Monoclinic Sn7C3 from first principles

Sn7C3 was modelled from Si7C3 (Cm; itself made from Si by substitution) by replacing Si by Sn.

r2SCAN: meta-GGA DFT (VASP), gave the structure
PBEsol: plane-wave DFT (VASP), relaxed for itself
PET-OMAD-S: machine-learned potential, relaxed for itself

Computing times, on virtual CPUs of a shared Intel Xeon server
Method | k-points | One run
r2SCAN (VASP) | 8×8×8 | not given
r2SCAN (GPAW) | 8×8×8 | 24 min on 8 CPUs
PBEsol (VASP) | 8×8×8 | not given
mTASK (VASP) | 8×8×8 | not given
PET-OMAD-S | n/a | under 1 s on 1 CPU
One run is the wall time to compute the 10-atom cell from scratch, at fixed geometry with those k-points, plus any analysis of its bands, orbitals and charges, which differs between methods.

An atom moved by 1.0 Å as the cell relaxed, so its bonds may not be those that it was built with. The cell's proportions changed by 37% as it relaxed. The formation energy's elemental references include diamond-cubic C. The density of states is a broadened average over interpolated bands, and can be 20% or more from the value at the Fermi level itself.

data_Sn7C3
_symmetry_space_group_name_H-M 'Cm'
_symmetry_Int_Tables_number 8
_cell_length_a 16.333
_cell_length_b 3.525
_cell_length_c 10.979
_cell_angle_alpha 90
_cell_angle_beta 129.87
_cell_angle_gamma 90
loop_
_atom_site_label
_atom_site_fract_x
_atom_site_fract_y
_atom_site_fract_z
C1 0.1983 0 0.3164
C2 0.3851 0 0.9018
C3 0.4574 0 0.0585
Sn1 0.7938 0 0.4625
Sn2 0.6041 0 0.6607
Sn3 0.947 0 0.389
Sn4 0.8081 0 0.7424
Sn5 0.222 0 0.1362
Sn6 0.5529 0 0.868
Sn7 0.0315 0 0.2146

Property | r2SCAN | PBEsol | PET-OMAD-S
Formation energy (eV/atom) | 0.598 | 0.573 | 0.587
Volume per atom (Å³) | 24.26 | 23.64 | 23.56
Bulk modulus (GPa) | n/a | n/a | 46
Density of states at E_F (states/eV per atom) | 0.19 | 0.21 | n/a

It has no band gap in r2SCAN, and the states at the Fermi level are mainly Sn p. With 11×11×11 k-points in place of 8×8×8, r2SCAN gives a density of states at E_F of 0.23 states/eV per atom.

At 0 K, PET-OMAD-S finds it unstable, with imaginary vibration in a supercell of 40 atoms (down to 40i cm⁻¹). In r2SCAN it is unstable against its elements.